Tetragonal MgSc4Al5 from first principles

The starting structure is a calculated one from the Alexandria database (agm006049830).

Structure relaxed by r2SCAN in our DFT code. Also run on that structure: the hybrid HSE06 (our DFT code). Relaxed separately: PBEsol (our DFT code) and the machine-learned potential PET-OMat-S.

Computing times, on virtual CPUs of a shared AMD EPYC server
Method | k-points | One run
r2SCAN (our DFT code) | 10×10×2 | 48 s on 1 CPU
r2SCAN (VASP) | 10×10×2 | not given
PBEsol (our DFT code) | 10×10×2 | 32 s on 1 CPU
MVS (VASP) | 10×10×2 | not given
r2SCAN (our DFT code, second run) | 10×10×2 | 26 s on 1 CPU
HSE06 (our DFT code) | 10×10×2 | 52 s on 4 CPUs
HSE12s (our DFT code) | 10×10×2 | 49 s on 4 CPUs
PET-OMat-S | n/a | under 1 s on 1 CPU
One run is the wall time to compute the 10-atom cell from scratch, at fixed geometry with those k-points, plus any analysis of its bands, orbitals and charges, which differs between methods.

HSE06 tends to make a metal's bands too wide and its moments too large, so a GGA is often nearer to measurement. The density of states is a broadened average over interpolated bands, and can be 20% or more from the value at the Fermi level itself.

data_MgSc4Al5
_symmetry_space_group_name_H-M 'P4/mmm'
_symmetry_Int_Tables_number 123
_cell_length_a 3.19
_cell_length_b 3.19
_cell_length_c 18.788
_cell_angle_alpha 90
_cell_angle_beta 90
_cell_angle_gamma 90
loop_
_atom_site_label
_atom_site_fract_x
_atom_site_fract_y
_atom_site_fract_z
Mg1 0 0 0
Al1 0.5 0.5 0.5
Al2 0.5 0.5 0.0955
Al3 0.5 0.5 0.2968
Sc1 0 0 0.1955
Sc2 0 0 0.3986

Formation energy (eV/atom): r2SCAN gives −0.378, PBEsol gives −0.359, PET-OMat-S gives −0.348
Volume per atom (Å³): r2SCAN gives 19.12, PBEsol gives 18.81, PET-OMat-S gives 19.36
Bulk modulus (GPa): PBEsol gives 74, PET-OMat-S gives 69
Density of states at E_F (states/eV per atom): r2SCAN gives 0.52, HSE06 gives 0.41, PBEsol gives 0.57
Shear modulus (GPa): PBEsol gives 42, PET-OMat-S gives 32
Debye temperature from elasticity (K): PBEsol gives 466, PET-OMat-S gives 409
Highest phonon at Γ (cm⁻¹): PBEsol gives 287, PET-OMat-S gives 276

It has no band gap in r2SCAN, and the states at the Fermi level are mainly Sc d. It has none in HSE06 or HSE12s either.

At 0 K, PBEsol finds no imaginary vibration at the zone centre, though PET-OMat-S finds it unstable, with imaginary vibration in a supercell of 40 atoms (down to 63i cm⁻¹).